CaNiO3 (Pm-3m)

This crystal was modelled from SrNiO3 (Pm-3m) by replacing Sr by Ca.

How was it computed?
The geometry is from r2SCAN (our DFT code, 500 eV cutoff) under symmetry constraints. Values from the hybrid HSE06 (our DFT code) follow a separate relaxation.

Computing times, on virtual CPUs of a shared AMD EPYC server
Method | k-points | One run
r2SCAN (our DFT code) | 10×10×10 | 38 s on 1 CPU
r2SCAN (VASP) | 10×10×10 | not given
r2SCAN+SOC (VASP) | 10×10×10 | not given
MN15-L (VASP) | 10×10×10 | not given
r2SCAN+rVV10 (VASP) | 10×10×10 | not given
HSE06 (our DFT code) | 8×8×8 | 28 s on 4 CPUs
HSE12s (our DFT code) | 8×8×8 | 30 s on 4 CPUs
PBEsol+DMFT (w2dynamics) | 18×18×18 | not given
One run is the wall time to compute the 5-atom cell from scratch, at fixed geometry with those k-points, plus any analysis of its bands, orbitals and charges, which differs between methods. DMFT's k-points and times are for primitive cells, which can have fewer atoms, and one run covers its bands and all the iterations of its loop.

A machine-learned potential finds that this structure, once disturbed, distorts and gains at least 54 meV per atom. r2SCAN tends to overstate a metal's moments. HSE06 tends to make a metal's bands too wide and its moments too large, so a GGA is often nearer to measurement. The density of states is a broadened average over interpolated bands, and can be 20% or more from the value at the Fermi level itself. Bulk CaNiO3 was computed with parallel spins. At its relaxed geometry under PBEsol, the lower of two antiparallel starts ends about 20 meV per magnetic atom higher, and no other order was tried. That test may not hold for r2SCAN, which finds much larger moments.

Where are the atoms?
data_CaNiO3
_symmetry_space_group_name_H-M 'Pm-3m'
_symmetry_Int_Tables_number 221
_cell_length_a 3.715
_cell_length_b 3.715
_cell_length_c 3.715
_cell_angle_alpha 90
_cell_angle_beta 90
_cell_angle_gamma 90
loop_
_atom_site_label
_atom_site_fract_x
_atom_site_fract_y
_atom_site_fract_z
O1 0 0.5 0.5
Ni1 0.5 0.5 0.5
Ca1 0 0 0

What does the calculation predict?
Property | r2SCAN | HSE06
Formation energy (eV/atom) | −1.726 | n/a
Spin moment per atom (μB) | 0.00 | 0.13
Volume per atom (Å³) | 10.25 | n/a
Density of states at E_F (states/eV per atom) | 0.60 | 0.33

It has no band gap in r2SCAN, and the states at the Fermi level are mainly O p and Ni d. It has none in HSE06 or HSE12s either. With 13×13×13 k-points in place of 10×10×10, r2SCAN converged to another spin state. PBEsol in our DFT code disagrees on the density of states at E_F, giving 1.13 states/eV per atom. Local-orbital PBEsol in the program SIESTA disagrees on the density of states at E_F, giving 1.10 states/eV per atom. Dynamical mean-field theory (PBEsol+DMFT in w2dynamics; U = 8.9 eV and J = 0.93 eV on Ni d; a static U of 8 eV on O p) describes the paramagnet at 600 K. Such results depend on U and J, and some true Mott insulators stay metals. The paramagnet is a Fermi liquid. It has a mass enhancement of 1.1 and no large unscreened d moment.

What is known of its stability?
At 0 K, PBEsol in our DFT code finds it unstable, with imaginary vibration at the zone centre (down to 161i cm⁻¹), though HSE06 finds no imaginary vibration at the zone centre.